Relaxed structures: La2Ir2Cu

In La2Ir2Cu, one La atom in 12 was replaced by Ba or Hf. All runs used one cell of 30 atoms, in which the atoms and the lattice relaxed.

La2Ir2Cu (C2/m), relaxed in HSE06:
{"group": "C2/m", "cell": {"a": 9.494, "b": 5.853, "c": 4.32, "beta": 117.02}, "sites": [["Cu", "2c", 0, 0, 0.5], ["Ir", "4g", 0, 0.2513, 0], ["La", "4i", 0.1978, 0.5, 0.6981]]}

La2Ir2Cu (C2/m), relaxed in HSE12s:
{"group": "C2/m", "cell": {"a": 9.488, "b": 5.867, "c": 4.324, "beta": 117.1}, "sites": [["Cu", "2c", 0, 0, 0.5], ["Ir", "4g", 0, 0.2522, 0], ["La", "4i", 0.198, 0.5, 0.6981]]}

Ba substituting for La in La2Ir2Cu (C2/m), 1 in 12, relaxed in r2SCAN:
30
Lattice="8.6077 0 0.003 -4.3009 0 8.6018 2.1534 -8.7236 4.3024" pbc="T T T"
Cu 2.15 -0.012 0.044
La 2.153 -2.917 1.696
La 6.457 -2.919 1.688
Cu 0.004 -2.858 4.293
Cu 4.303 -2.896 4.347
Ir 6.447 -1.452 4.292
Ir 2.163 -1.433 4.322
Ir 2.11 -7.306 4.359
Ir 6.502 -7.305 4.364
Ir 2.11 -4.326 4.359
Ir 6.502 -4.327 4.364
La 0.001 -5.816 5.985
La 4.309 -5.816 5.974
La 2.147 -8.709 6.904
La 6.465 -8.712 6.907
La 2.147 -2.922 6.904
La 6.465 -2.92 6.907
Ir 0 -7.292 8.487
Ir 0 -4.339 8.487
Ir 4.308 -7.256 8.64
Cu 2.152 -5.816 8.557
Cu 6.46 -5.816 8.557
Ir 4.308 -4.375 8.64
Ir -0.008 -1.456 8.591
Ir 4.317 -1.475 8.624
Cu 2.157 -0.05 8.595
La 2.156 -8.712 10.29
La 6.46 -8.714 10.301
Ba 0.005 -5.816 11.18
La 4.306 -5.816 11.249

Ba substituting for La in La2Ir2Cu (C2/m), 1 in 12, relaxed in PBEsol (doubtful: it relaxed to a cell whose proportions differ from the given one's by over 8%):
30
Lattice="8.558 0 -0.0013 -4.2803 0 8.5148 2.1388 -8.575 4.2567" pbc="T T T"
Cu 2.137 -0.007 0.044
La 2.149 -2.87 1.692
La 6.408 -2.874 1.683
Ir 6.407 -1.416 4.244
Ir 2.098 -7.157 4.307
Ir 6.459 -7.152 4.309
Ir 2.098 -4.276 4.307
Ir 6.459 -4.281 4.309
Cu 4.276 -2.851 4.301
Cu 0.001 -2.817 4.252
Ir 2.148 -1.397 4.276
La 0.002 -5.717 5.931
La 4.276 -5.717 5.924
La 2.135 -8.571 6.824
La 6.42 -8.565 6.824
La 2.135 -2.862 6.824
La 6.42 -2.868 6.824
Ir -0.002 -7.175 8.404
Ir -0.002 -4.258 8.404
Ir 4.28 -7.153 8.542
Cu 2.139 -5.717 8.465
Cu 6.418 -5.717 8.461
Ir 4.28 -4.28 8.542
Ir 4.287 -1.461 8.533
Ir -0.012 -1.443 8.502
Cu 2.139 -0.041 8.509
La 2.127 -8.56 10.198
La 6.427 -8.563 10.205
Ba -0.002 -5.717 11.059
La 4.278 -5.717 11.108

Ba substituting for La in La2Ir2Cu (C2/m), 1 in 12, relaxed in HSE06:
30
Lattice="8.6372 0 0.0025 -4.3161 0 8.5263 2.1606 -8.7695 4.2644" pbc="T T T"
Cu 2.157 -0.004 0.042
La 2.157 -2.925 1.689
La 6.483 -2.933 1.683
Ir 2.116 -7.318 4.323
Ir 6.527 -7.317 4.324
Ir 2.116 -4.375 4.323
Ir 6.527 -4.376 4.324
Cu 0.004 -2.88 4.254
Cu 4.318 -2.919 4.307
Ir 6.47 -1.453 4.255
Ir 2.171 -1.433 4.28
La 0.001 -5.846 5.949
La 4.324 -5.846 5.939
La 2.146 -8.753 6.832
La 6.493 -8.759 6.833
La 2.146 -2.939 6.832
La 6.493 -2.934 6.833
Ir -0.002 -7.349 8.421
Ir -0.002 -4.343 8.421
Cu 2.159 -5.846 8.484
Cu 6.481 -5.846 8.48
Ir -0.007 -1.47 8.517
Ir 4.331 -1.49 8.545
Cu 2.165 -0.043 8.518
Ir 4.321 -7.312 8.56
Ir 4.321 -4.38 8.56
La 2.167 -8.76 10.21
La 6.478 -8.768 10.218
Ba 0.001 -5.846 11.072
La 4.323 -5.846 11.133

Hf substituting for La in La2Ir2Cu (C2/m), 1 in 12, relaxed in r2SCAN:
30
Lattice="8.5587 0 0.0036 -4.2758 0 8.4579 2.1414 -8.7136 4.2307" pbc="T T T"
La 2.176 -2.922 1.663
La 6.385 -2.935 1.685
La 0.004 -0.049 2.571
Ir 2.256 -7.215 4.112
Ir 6.308 -7.205 4.134
Ir 2.256 -4.403 4.112
Ir 6.308 -4.413 4.134
Cu 4.285 -2.885 4.179
Ir 2.108 -1.492 4.221
Cu 8.556 -8.606 4.265
Cu -0.003 -3.013 4.261
Ir 6.453 -1.471 4.255
La 0.025 -5.809 5.894
La 4.261 -5.809 5.887
La 6.414 -8.709 6.812
La 2.146 -2.856 6.802
La 6.414 -2.91 6.812
Ir 4.283 -7.278 8.434
Ir 4.283 -4.34 8.434
Cu -2.132 -0.02 8.406
Cu 2.152 -5.809 8.504
Cu 6.419 -5.809 8.537
Ir 0.036 -1.433 8.482
Ir 4.249 -1.412 8.451
Ir 0.01 -7.202 8.619
Ir 0.01 -4.416 8.619
La 2.109 -8.683 10.143
La 6.459 -8.696 10.125
La 4.29 -5.809 11.001
Hf -0.015 -5.809 11.061

Hf substituting for La in La2Ir2Cu (C2/m), 1 in 12, relaxed in PBEsol (doubtful: it relaxed to a cell whose proportions differ from the given one's by over 8%):
30
Lattice="8.5039 0 0.0004 -4.2515 0 8.3898 2.1262 -8.5685 4.1951" pbc="T T T"
La 2.148 -2.867 1.657
La 6.358 -2.879 1.674
La -0.003 -0.032 2.532
Ir 2.228 -7.084 4.088
Ir 6.279 -7.078 4.105
Ir 2.228 -4.341 4.088
Ir 6.279 -4.347 4.105
Cu 4.255 -2.84 4.135
Cu 8.501 -8.477 4.217
Cu -0.003 -2.948 4.217
Ir 2.098 -1.443 4.182
Ir 6.404 -1.423 4.215
La 0.014 -5.712 5.877
La 4.238 -5.712 5.852
La 6.378 -8.565 6.735
La 6.378 -2.86 6.735
La 2.123 -2.824 6.727
Cu -2.123 -0.016 8.329
Ir 4.252 -7.167 8.367
Ir 4.252 -4.258 8.368
Ir 0.027 -1.433 8.41
Ir 4.224 -1.413 8.378
Ir 0.006 -7.116 8.541
Cu 2.13 -5.712 8.456
Cu 6.379 -5.712 8.476
Ir 0.006 -4.309 8.541
La 6.4 -8.558 10.047
La 2.106 -8.545 10.064
Hf -0.013 -5.712 10.946
La 4.259 -5.712 10.911

Hf substituting for La in La2Ir2Cu (C2/m), 1 in 12, relaxed in HSE06:
30
Lattice="8.5685 0 0.0034 -4.2809 0 8.4036 2.1438 -8.7715 4.2035" pbc="T T T"
La 2.183 -2.953 1.671
La 6.388 -2.951 1.687
La 0.01 -0.047 2.544
Ir 2.264 -7.249 4.085
Ir 6.31 -7.244 4.108
Ir 6.31 -4.451 4.108
Ir 2.264 -4.447 4.085
Cu 8.567 -8.669 4.231
Cu -0.002 -3.026 4.227
Cu 4.288 -2.892 4.165
Ir 2.112 -1.473 4.198
Ir 6.459 -1.45 4.225
La 4.269 -5.848 5.841
La 0.019 -5.848 5.864
La 2.154 -2.877 6.748
La 6.415 -8.767 6.76
La 6.415 -2.928 6.76
Ir 4.287 -7.346 8.385
Ir 4.287 -4.349 8.385
Ir 0.034 -1.474 8.425
Ir 4.256 -1.451 8.402
Cu -2.136 -0.032 8.365
Cu 2.158 -5.848 8.456
Cu 6.423 -5.848 8.478
Ir 0.012 -7.261 8.554
Ir 0.012 -4.434 8.554
La 2.107 -8.744 10.09
La 6.47 -8.743 10.078
La 4.287 -5.848 10.921
Hf -0.006 -5.848 10.958

Hf substituting for La in La2Ir2Cu (C2/m), 1 in 12, relaxed in HSE12s:
30
Lattice="8.5698 0 0.0036 -4.2814 0 8.3926 2.1442 -8.7982 4.1981" pbc="T T T"
La 2.182 -2.963 1.671
La 6.391 -2.959 1.686
La 0.011 -0.042 2.537
Ir 2.266 -7.262 4.082
Ir 6.311 -7.258 4.104
Ir 2.266 -4.469 4.082
Ir 6.311 -4.473 4.104
Cu 8.568 -8.702 4.221
Cu -0.002 -3.029 4.217
Cu 4.29 -2.904 4.161
Ir 2.117 -1.469 4.188
Ir 6.455 -1.443 4.218
La 4.271 -5.865 5.834
La 0.017 -5.865 5.863
La 6.415 -8.794 6.747
La 2.156 -2.891 6.735
La 6.415 -2.936 6.747
Ir 4.285 -7.373 8.374
Ir 4.285 -4.357 8.374
Ir 0.029 -1.49 8.413
Ir 4.262 -1.464 8.386
Cu -2.136 -0.029 8.355
Cu 2.159 -5.865 8.454
Cu 6.422 -5.865 8.467
Ir 0.012 -7.285 8.551
Ir 0.012 -4.446 8.551
La 2.109 -8.772 10.078
La 6.47 -8.768 10.067
Hf -0.004 -5.865 10.935
La 4.288 -5.865 10.908
